Relaxed structures: HfFe5B2

In HfFe5B2, one Fe atom in 15 (9-fold site) was replaced by Mn or Ni. All runs used one cell of 24 atoms, in which the atoms and the lattice relaxed.

Mn substituting for Fe (9-fold site) in HfFe5B2 (Immm), 1 in 15, spin-polarized, relaxed in r2SCAN:
24
Lattice="0 -6.5702 0.0097 4.7869 -3.2914 4.2225 -4.7869 3.2789 4.2127" pbc="T T T"
Hf 0 -6.561 0.014
Fe 0 -3.291 0.01
B 1.586 -6.565 2.026
B -1.586 0.005 2.016
B 0 -3.298 2.216
Fe 3.19 -7.8 2.882
Mn 0 -5.342 2.886
Fe 3.189 -5.347 2.889
Fe -3.19 -1.23 2.872
Fe 0 -1.236 2.878
Fe -3.189 1.223 2.879
Fe 1.597 -6.586 4.231
Hf -1.592 -3.294 4.219
Hf 1.592 -3.294 4.219
Fe -1.597 -0.015 4.222
Fe -3.171 -1.23 5.549
Fe 3.171 -7.801 5.558
Fe 0 -5.353 5.566
Fe 3.191 -5.35 5.563
Fe 0 -1.239 5.563
Fe -3.191 1.221 5.554
B 0 -3.295 6.24
B 1.594 -6.58 6.433
B -1.594 -0.009 6.424

Mn substituting for Fe (9-fold site) in HfFe5B2 (Immm), 1 in 15, spin-polarized, relaxed in PBEsol:
24
Lattice="0 -6.4585 0.0055 4.7151 -3.2328 4.1679 -4.7151 3.2257 4.1624" pbc="T T T"
Fe 0 -3.229 0.003
Hf 0 -0.002 0
B 1.567 -6.459 2.025
B -1.567 0 2.019
B 0 -3.231 2.149
Fe 3.142 -7.677 2.859
Mn 0 -5.243 2.871
Fe 3.134 -5.242 2.859
Fe -3.142 -1.218 2.853
Fe 0 -1.218 2.851
Fe -3.134 1.216 2.854
Fe 1.573 -6.468 4.173
Hf -1.57 -3.231 4.169
Hf 1.57 -3.231 4.169
Fe -1.573 -0.01 4.167
Fe 3.142 -7.681 5.476
Fe 0 -5.244 5.48
Fe 3.143 -5.247 5.479
Fe -3.142 -1.222 5.47
Fe 0 -1.224 5.482
Fe -3.143 1.211 5.474
B 0 -3.231 6.195
B 1.572 -6.464 6.312
B -1.572 -0.006 6.307

Ni substituting for Fe (9-fold site) in HfFe5B2 (Immm), 1 in 15, spin-polarized, relaxed in r2SCAN:
24
Lattice="0 -6.5383 0.0153 4.8175 -3.279 4.1976 -4.8175 3.2593 4.1822" pbc="T T T"
Hf 0 -6.532 0.023
Fe 0 -3.279 0.014
B 1.613 -6.532 2.026
B -1.613 0.007 2.01
B 0 -3.296 2.185
Fe 3.219 -7.771 2.87
Ni 0 -5.287 2.886
Fe 3.237 -5.325 2.869
Fe -3.219 -1.233 2.855
Fe 0 -1.226 2.873
Fe -3.237 1.214 2.854
Fe 1.619 -6.545 4.204
Hf -1.606 -3.287 4.189
Hf 1.606 -3.287 4.189
Fe -1.619 -0.007 4.189
Fe 3.195 -7.774 5.542
Fe 0 -5.34 5.522
Fe 3.211 -5.325 5.537
Fe -3.195 -1.236 5.526
Fe 0 -1.234 5.509
Fe -3.211 1.214 5.521
B 0 -3.288 6.185
B 1.597 -6.559 6.404
B -1.597 -0.02 6.388

Ni substituting for Fe (9-fold site) in HfFe5B2 (Immm), 1 in 15, spin-polarized, relaxed in PBEsol:
24
Lattice="0 -6.404 0.014 4.78 -3.2109 4.132 -4.78 3.1931 4.118" pbc="T T T"
Hf 0 -6.39 0.026
Fe 0 -3.232 0.014
B 1.602 -6.393 2.027
B -1.602 0.011 2.013
B 0 -3.227 2.118
Fe 3.187 -7.619 2.831
Fe 3.22 -5.208 2.836
Fe -3.187 -1.215 2.817
Fe 0 -1.199 2.844
Fe -3.22 1.196 2.822
Ni 0 -5.161 2.881
Fe 1.616 -6.404 4.137
Hf -1.597 -3.219 4.125
Hf 1.597 -3.219 4.125
Fe -1.616 0 4.123
Fe 3.16 -7.621 5.437
Fe 0 -5.223 5.425
Fe 3.202 -5.21 5.438
Fe -3.16 -1.217 5.423
Fe 0 -1.219 5.405
Fe -3.202 1.194 5.424
B 0 -3.225 6.122
B 1.59 -6.424 6.264
B -1.59 -0.02 6.25
